Relaxed structures: BaPtPd2Ga4

In BaPtPd2Ga4, one Ga atom in 16 (13-fold site) was replaced by Al or In. All runs used one cell of 32 atoms, in which the atoms and the lattice relaxed.

BaPtPd2Ga4 (R-3m), relaxed in r2SCAN+SOC:
{"group": "R-3m", "cell": {"a": 4.301, "c": 29.471}, "sites": [["Ba", "3a", 0, 0, 0], ["Ga", "6c", 0, 0, 0.134], ["Ga", "6c", 0, 0, 0.4101], ["Pd", "6c", 0, 0, 0.2271], ["Pt", "3b", 0, 0, 0.5]]}

BaPtPd2Ga4 (R-3m), relaxed in HSE06:
{"group": "R-3m", "cell": {"a": 4.315, "c": 29.543}, "sites": [["Ba", "3a", 0, 0, 0], ["Ga", "6c", 0, 0, 0.1347], ["Ga", "6c", 0, 0, 0.4102], ["Pd", "6c", 0, 0, 0.2271], ["Pt", "3b", 0, 0, 0.5]]}

Al substituting for Ga (13-fold site) in BaPtPd2Ga4 (R-3m), 1 in 16, relaxed in r2SCAN:
{"group": "R3m", "cell": {"a": 8.601, "c": 29.474}, "sites": [["Al", "3a", 0, 0, 0.6365], ["Ba", "3a", 0, 0, 0.4999], ["Ba", "9b", 0.167, 0.3339, 0.8333], ["Ga", "3a", 0, 0, 0.0895], ["Ga", "3a", 0, 0, 0.3664], ["Ga", "3a", 0, 0, 0.9098], ["Ga", "9b", 0.0004, 0.5002, 0.3657], ["Ga", "9b", 0.0008, 0.5004, 0.09], ["Ga", "9b", 0.1669, 0.3338, 0.9671], ["Ga", "9b", 0.1678, 0.3357, 0.2436], ["Pd", "3a", 0, 0, 0.2728], ["Pd", "3a", 0, 0, 0.7275], ["Pd", "9b", 0.002, 0.501, 0.2732], ["Pd", "9b", 0.1669, 0.3338, 0.0601], ["Pt", "3a", 0, 0, 0.9995], ["Pt", "9b", 0.1679, 0.3358, 0.3331]]}

Al substituting for Ga (13-fold site) in BaPtPd2Ga4 (R-3m), 1 in 16, relaxed in PBEsol:
{"group": "R3m", "cell": {"a": 8.558, "c": 29.051}, "sites": [["Al", "3a", 0, 0, 0.3644], ["Ba", "3a", 0, 0, 0.5002], ["Ba", "9b", 0.0007, 0.5004, 0.5], ["Ga", "3a", 0, 0, 0.0916], ["Ga", "3a", 0, 0, 0.633], ["Ga", "3a", 0, 0, 0.9092], ["Ga", "9b", 0.0005, 0.5002, 0.3669], ["Ga", "9b", 0.0024, 0.5012, 0.0911], ["Ga", "9b", 0.1668, 0.3336, 0.9668], ["Ga", "9b", 0.1669, 0.3338, 0.242], ["Pd", "3a", 0, 0, 0.2723], ["Pd", "3a", 0, 0, 0.7277], ["Pd", "9b", 0.0005, 0.5002, 0.273], ["Pd", "9b", 0.1676, 0.3352, 0.0603], ["Pt", "3a", 0, 0, 0.0006], ["Pt", "9b", 0.0019, 0.501, 0.0002]]}

Al substituting for Ga (13-fold site) in BaPtPd2Ga4 (R-3m), 1 in 16, relaxed in HSE06:
{"group": "R3m", "cell": {"a": 8.628, "c": 29.538}, "sites": [["Al", "3a", 0, 0, 0.637], ["Ba", "3a", 0, 0, 0.5001], ["Ba", "9b", 0.1668, 0.3337, 0.8332], ["Ga", "3a", 0, 0, 0.0893], ["Ga", "3a", 0, 0, 0.3657], ["Ga", "3a", 0, 0, 0.91], ["Ga", "9b", 0.0001, 0.5001, 0.3651], ["Ga", "9b", 0.0013, 0.5006, 0.0898], ["Ga", "9b", 0.1667, 0.3335, 0.9678], ["Ga", "9b", 0.1673, 0.3346, 0.2437], ["Pd", "3a", 0, 0, 0.2733], ["Pd", "3a", 0, 0, 0.7271], ["Pd", "9b", 0.0028, 0.5014, 0.2735], ["Pd", "9b", 0.1669, 0.3338, 0.0598], ["Pt", "3a", 0, 0, 0.9995], ["Pt", "9b", 0.1684, 0.3369, 0.333]]}

In substituting for Ga (13-fold site) in BaPtPd2Ga4 (R-3m), 1 in 16, relaxed in r2SCAN:
{"group": "R3m", "cell": {"a": 8.649, "c": 29.486}, "sites": [["Ba", "3a", 0, 0, 0.4993], ["Ba", "9b", 0.0024, 0.5012, 0.5005], ["Ga", "3a", 0, 0, 0.0923], ["Ga", "3a", 0, 0, 0.6311], ["Ga", "3a", 0, 0, 0.9112], ["Ga", "9b", 0.0002, 0.5001, 0.3653], ["Ga", "9b", 0.0015, 0.5008, 0.9097], ["Ga", "9b", 0.1668, 0.3337, 0.9683], ["Ga", "9b", 0.1683, 0.3366, 0.4227], ["In", "3a", 0, 0, 0.3677], ["Pd", "3a", 0, 0, 0.2697], ["Pd", "3a", 0, 0, 0.7269], ["Pd", "9b", 0.0127, 0.5064, 0.7303], ["Pd", "9b", 0.1677, 0.3354, 0.6049], ["Pt", "3a", 0, 0, 0.001], ["Pt", "9b", 0.173, 0.3461, 0.3319]]}

In substituting for Ga (13-fold site) in BaPtPd2Ga4 (R-3m), 1 in 16, relaxed in PBEsol:
{"group": "R3m", "cell": {"a": 8.604, "c": 29.041}, "sites": [["Ba", "3a", 0, 0, 0.0008], ["Ba", "9b", 0.1682, 0.3363, 0.3328], ["Ga", "3a", 0, 0, 0.4062], ["Ga", "3a", 0, 0, 0.59], ["Ga", "3a", 0, 0, 0.8697], ["Ga", "9b", 0.0007, 0.5003, 0.8656], ["Ga", "9b", 0.0032, 0.5016, 0.4095], ["Ga", "9b", 0.1667, 0.3334, 0.4673], ["Ga", "9b", 0.1673, 0.3347, 0.9251], ["In", "3a", 0, 0, 0.1317], ["Pd", "3a", 0, 0, 0.2303], ["Pd", "3a", 0, 0, 0.7732], ["Pd", "9b", 0.0023, 0.5011, 0.2285], ["Pd", "9b", 0.1731, 0.3461, 0.1027], ["Pt", "3a", 0, 0, 0.4991], ["Pt", "9b", 0.0122, 0.5061, 0.5016]]}

In substituting for Ga (13-fold site) in BaPtPd2Ga4 (R-3m), 1 in 16, relaxed in r2SCAN+SOC:
{"group": "R3m", "cell": {"a": 8.649, "c": 29.486}, "sites": [["Ba", "3a", 0, 0, 0.9993], ["Ba", "9b", 0.0022, 0.5011, 0.0005], ["Ga", "3a", 0, 0, 0.1313], ["Ga", "3a", 0, 0, 0.4112], ["Ga", "3a", 0, 0, 0.5922], ["Ga", "9b", 0.0003, 0.5001, 0.8653], ["Ga", "9b", 0.0014, 0.5007, 0.4098], ["Ga", "9b", 0.1669, 0.3338, 0.4683], ["Ga", "9b", 0.1683, 0.3366, 0.9227], ["In", "3a", 0, 0, 0.8678], ["Pd", "3a", 0, 0, 0.2267], ["Pd", "3a", 0, 0, 0.7701], ["Pd", "9b", 0.0128, 0.5064, 0.2299], ["Pd", "9b", 0.1677, 0.3354, 0.1053], ["Pt", "3a", 0, 0, 0.5008], ["Pt", "9b", 0.1729, 0.3458, 0.8319]]}

In substituting for Ga (13-fold site) in BaPtPd2Ga4 (R-3m), 1 in 16, relaxed in HSE06:
{"group": "R3m", "cell": {"a": 8.678, "c": 29.551}, "sites": [["Ba", "3a", 0, 0, 0.4993], ["Ba", "9b", 0.0021, 0.5011, 0.5005], ["Ga", "3a", 0, 0, 0.0918], ["Ga", "3a", 0, 0, 0.6323], ["Ga", "3a", 0, 0, 0.9114], ["Ga", "9b", 0.0001, 0.5001, 0.3646], ["Ga", "9b", 0.002, 0.501, 0.91], ["Ga", "9b", 0.1667, 0.3334, 0.9689], ["Ga", "9b", 0.1683, 0.3365, 0.4225], ["In", "3a", 0, 0, 0.3674], ["Pd", "3a", 0, 0, 0.2701], ["Pd", "3a", 0, 0, 0.7265], ["Pd", "9b", 0.0126, 0.5063, 0.7299], ["Pd", "9b", 0.1675, 0.3351, 0.6052], ["Pt", "3a", 0, 0, 0.0009], ["Pt", "9b", 0.1729, 0.3457, 0.3319]]}
